Relaxed structures: CaO4

In CaO4, every Ca atom was replaced by Sr or Ba. Each began in the structure of CaO4, and the atoms and the lattice relaxed within its symmetry.

CaO4 (P2/m), relaxed in r2SCAN+D3(BJ) (VASP) (doubtful: two programs disagree under rev-vdW-DF2):
{"group": "P2/m", "cell": {"a": 3.228, "b": 3.219, "c": 6.05, "beta": 97.23}, "sites": [["Ca", "1a", 0, 0, 0], ["O", "2m", 0.1331, 0, 0.434], ["O", "2n", 0.472, 0.5, 0.8758]]}

CaO4 (P2/m), relaxed in rev-vdW-DF2 (VASP) (doubtful: two programs disagree under rev-vdW-DF2):
{"group": "P2/m", "cell": {"a": 3.24, "b": 3.225, "c": 6.127, "beta": 96.83}, "sites": [["Ca", "1a", 0, 0, 0], ["O", "2m", 0.1336, 0, 0.4337], ["O", "2n", 0.4739, 0.5, 0.8766]]}

CaO4 (P2/m), relaxed in r2SCAN+rVV10 (VASP):
{"group": "P2/m", "cell": {"a": 3.227, "b": 3.213, "c": 6.003, "beta": 96.96}, "sites": [["Ca", "1a", 0, 0, 0], ["O", "2m", 0.1345, 0, 0.4339], ["O", "2n", 0.4729, 0.5, 0.8747]]}

SrO4 (P2/m), relaxed in r2SCAN+D3(BJ) (VASP) (doubtful: two programs disagree under rev-vdW-DF2):
{"group": "P2/m", "cell": {"a": 3.448, "b": 3.493, "c": 6.09, "beta": 94.95}, "sites": [["O", "2m", 0.1341, 0, 0.4367], ["O", "2n", 0.4797, 0.5, 0.8781], ["Sr", "1a", 0, 0, 0]]}

SrO4 (P2/m), relaxed in rev-vdW-DF2 (VASP) (doubtful: two programs disagree under rev-vdW-DF2):
{"group": "P2/m", "cell": {"a": 3.466, "b": 3.507, "c": 6.126, "beta": 94.47}, "sites": [["O", "2m", 0.1348, 0, 0.4359], ["O", "2n", 0.4812, 0.5, 0.8781], ["Sr", "1a", 0, 0, 0]]}

SrO4 (P2/m), relaxed in LDA (SIESTA):
{"group": "P2/m", "cell": {"a": 3.392, "b": 3.459, "c": 5.787, "beta": 90.54}, "sites": [["O", "2m", 0.1498, 0, 0.4367], ["O", "2n", 0.4954, 0.5, 0.8739], ["Sr", "1a", 0, 0, 0]]}

BaO4 (P2/m), unstable to distortion according to a learned potential, relaxed in r2SCAN+D3(BJ) (VASP):
{"group": "P2/m", "cell": {"a": 3.863, "b": 4.258, "c": 4.762, "beta": 103.6}, "sites": [["Ba", "1a", 0, 0, 0], ["O", "2m", 0.3706, 0, 0.5693], ["O", "2n", 0.4928, 0.5, 0.855]]}

BaO4 (P2/m), unstable to distortion according to a learned potential, relaxed in rev-vdW-DF2 (Quantum ESPRESSO):
{"group": "P2/m", "cell": {"a": 3.89, "b": 4.286, "c": 4.819, "beta": 103.8}, "sites": [["Ba", "1a", 0, 0, 0], ["O", "2m", 0.3683, 0, 0.5667], ["O", "2n", 0.4992, 0.5, 0.1433]]}

BaO4 (P2/m), unstable to distortion according to a learned potential, relaxed in r2SCAN+rVV10 (VASP):
{"group": "P2/m", "cell": {"a": 3.848, "b": 4.221, "c": 4.757, "beta": 103.46}, "sites": [["Ba", "1a", 0, 0, 0], ["O", "2m", 0.3693, 0, 0.5685], ["O", "2n", 0.4862, 0.5, 0.8536]]}

SrO4 (P2/m), held on the lattice of CaO4, relaxed in r2SCAN+D3(BJ) (VASP) (doubtful: two programs disagree under rev-vdW-DF2):
{"group": "P2/m", "cell": {"a": 3.228, "b": 3.219, "c": 6.05, "beta": 97.23}, "sites": [["O", "2m", 0.1381, 0, 0.437], ["O", "2n", 0.4705, 0.5, 0.8747], ["Sr", "1a", 0, 0, 0]]}

SrO4 (P2/m), held on the lattice of CaO4, relaxed in rev-vdW-DF2 (VASP) (doubtful: two programs disagree under rev-vdW-DF2):
{"group": "P2/m", "cell": {"a": 3.24, "b": 3.225, "c": 6.127, "beta": 96.83}, "sites": [["O", "2m", 0.1381, 0, 0.4363], ["O", "2n", 0.4721, 0.5, 0.8754], ["Sr", "1a", 0, 0, 0]]}

SrO4 (P2/m), held on the lattice of CaO4, relaxed in LDA (SIESTA):
{"group": "P2/m", "cell": {"a": 3.165, "b": 3.178, "c": 5.802, "beta": 96.43}, "sites": [["O", "2m", 0.1467, 0, 0.437], ["O", "2n", 0.4738, 0.5, 0.8713], ["Sr", "1a", 0, 0, 0]]}
